Relaxed structures: TiTa2NbN4

Hydrostatic pressure was applied to TiTa2NbN4. The atoms and the lattice relaxed at each pressure.

TiTa2NbN4 (R3m), unstable to distortion according to a learned potential, relaxed in PBE:
{"group": "R3m", "cell": {"a": 3.09, "c": 30.495}, "sites": [["N", "3a", 0, 0, 0.253], ["N", "3a", 0, 0, 0.4991], ["N", "3a", 0, 0, 0.7494], ["N", "3a", 0, 0, 0.9984], ["Nb", "3a", 0, 0, 0.8771], ["Ta", "3a", 0, 0, 0.1248], ["Ta", "3a", 0, 0, 0.3737], ["Ti", "3a", 0, 0, 0.6245]]}

TiTa2NbN4 (R3m), at 2 GPa, relaxed in r2SCAN:
{"group": "R3m", "cell": {"a": 3.07, "c": 30.362}, "sites": [["N", "3a", 0, 0, 0.2534], ["N", "3a", 0, 0, 0.4987], ["N", "3a", 0, 0, 0.7494], ["N", "3a", 0, 0, 0.9985], ["Nb", "3a", 0, 0, 0.8772], ["Ta", "3a", 0, 0, 0.1244], ["Ta", "3a", 0, 0, 0.3739], ["Ti", "3a", 0, 0, 0.6245]]}

TiTa2NbN4 (R3m), at 2 GPa, relaxed in PBE:
{"group": "R3m", "cell": {"a": 3.083, "c": 30.436}, "sites": [["N", "3a", 0, 0, 0.2531], ["N", "3a", 0, 0, 0.4992], ["N", "3a", 0, 0, 0.7494], ["N", "3a", 0, 0, 0.9983], ["Nb", "3a", 0, 0, 0.8771], ["Ta", "3a", 0, 0, 0.1248], ["Ta", "3a", 0, 0, 0.3736], ["Ti", "3a", 0, 0, 0.6246]]}

TiTa2NbN4 (R3m), at 4 GPa, relaxed in r2SCAN:
{"group": "R3m", "cell": {"a": 3.064, "c": 30.309}, "sites": [["N", "3a", 0, 0, 0.2535], ["N", "3a", 0, 0, 0.4988], ["N", "3a", 0, 0, 0.7494], ["N", "3a", 0, 0, 0.9984], ["Nb", "3a", 0, 0, 0.8772], ["Ta", "3a", 0, 0, 0.1245], ["Ta", "3a", 0, 0, 0.3739], ["Ti", "3a", 0, 0, 0.6245]]}

TiTa2NbN4 (R3m), at 4 GPa, relaxed in PBE:
{"group": "R3m", "cell": {"a": 3.076, "c": 30.375}, "sites": [["N", "3a", 0, 0, 0.2531], ["N", "3a", 0, 0, 0.4992], ["N", "3a", 0, 0, 0.7494], ["N", "3a", 0, 0, 0.9982], ["Nb", "3a", 0, 0, 0.8771], ["Ta", "3a", 0, 0, 0.1248], ["Ta", "3a", 0, 0, 0.3736], ["Ti", "3a", 0, 0, 0.6246]]}

TiTa2NbN4 (R3m), at 6 GPa, relaxed in r2SCAN:
{"group": "R3m", "cell": {"a": 3.057, "c": 30.256}, "sites": [["N", "3a", 0, 0, 0.0017], ["N", "3a", 0, 0, 0.2507], ["N", "3a", 0, 0, 0.5012], ["N", "3a", 0, 0, 0.7465], ["Nb", "3a", 0, 0, 0.1228], ["Ta", "3a", 0, 0, 0.6262], ["Ta", "3a", 0, 0, 0.8755], ["Ti", "3a", 0, 0, 0.3755]]}

TiTa2NbN4 (R3m), at 6 GPa, relaxed in PBE:
{"group": "R3m", "cell": {"a": 3.07, "c": 30.312}, "sites": [["N", "3a", 0, 0, 0.2531], ["N", "3a", 0, 0, 0.4993], ["N", "3a", 0, 0, 0.7494], ["N", "3a", 0, 0, 0.9981], ["Nb", "3a", 0, 0, 0.8771], ["Ta", "3a", 0, 0, 0.1249], ["Ta", "3a", 0, 0, 0.3735], ["Ti", "3a", 0, 0, 0.6246]]}

TiTa2NbN4 (R3m), at 8 GPa, relaxed in r2SCAN:
{"group": "R3m", "cell": {"a": 3.051, "c": 30.205}, "sites": [["N", "3a", 0, 0, 0.2535], ["N", "3a", 0, 0, 0.4989], ["N", "3a", 0, 0, 0.7493], ["N", "3a", 0, 0, 0.9982], ["Nb", "3a", 0, 0, 0.8772], ["Ta", "3a", 0, 0, 0.1246], ["Ta", "3a", 0, 0, 0.3737], ["Ti", "3a", 0, 0, 0.6246]]}

TiTa2NbN4 (R3m), at 8 GPa, relaxed in PBE:
{"group": "R3m", "cell": {"a": 3.064, "c": 30.261}, "sites": [["N", "3a", 0, 0, 0.2531], ["N", "3a", 0, 0, 0.4994], ["N", "3a", 0, 0, 0.7493], ["N", "3a", 0, 0, 0.9981], ["Nb", "3a", 0, 0, 0.8771], ["Ta", "3a", 0, 0, 0.1249], ["Ta", "3a", 0, 0, 0.3735], ["Ti", "3a", 0, 0, 0.6246]]}
